Crystal record: Ba4Au4AsPBi2 (P-6m2)

This crystal was derived from Sr2Ag2PBi (P3m1) by making a 1 + 1 superlattice of P and As (0001) planes, then replacing Ag by Au, then replacing Sr by Ba.

Structure relaxed by r2SCAN in the program VASP. Relaxed separately: PBEsol (VASP) and the machine-learned potential SevenNet-0.

Computing times, on virtual CPUs of a shared AMD EPYC server
Method | k-points | One run
r2SCAN (VASP) | 8×8×2 | not given
r2SCAN (GPAW) | 8×8×2 | 22 min on 8 CPUs
PBEsol (VASP) | 8×8×2 | not given
rMS-RPBEl (VASP) | 8×8×2 | not given
SevenNet-0 | n/a | under 1 s on 1 CPU
One run is the wall time to compute the 12-atom cell from scratch, at fixed geometry with those k-points, plus any analysis of its bands, orbitals and charges, which differs between methods.

The formation energy's elemental references include orthorhombic P.

The crystal is hexagonal, P-6m2 (No. 187), with a = 4.747 Å, c = 18.469 Å. Its sites are As 1c (1/3, 2/3, 0); P 1d (1/3, 2/3, 1/2); Ba 2g (0, 0, 0.1193), 2g (0, 0, 0.3842); Au 1e (2/3, 1/3, 0), 1f (2/3, 1/3, 1/2), 2h (1/3, 2/3, 0.2510); Bi 2i (2/3, 1/3, 0.2516).

Formation energy (eV/atom): r2SCAN gives −0.953, PBEsol gives −0.819, SevenNet-0 gives −0.851
Volume per atom (Å³): r2SCAN gives 30.03, PBEsol gives 28.85, SevenNet-0 gives 31.00
Bulk modulus (GPa): SevenNet-0 gives 40

It has no band gap in r2SCAN.

At 0 K, SevenNet-0 finds a vibration that is very soft or unstable.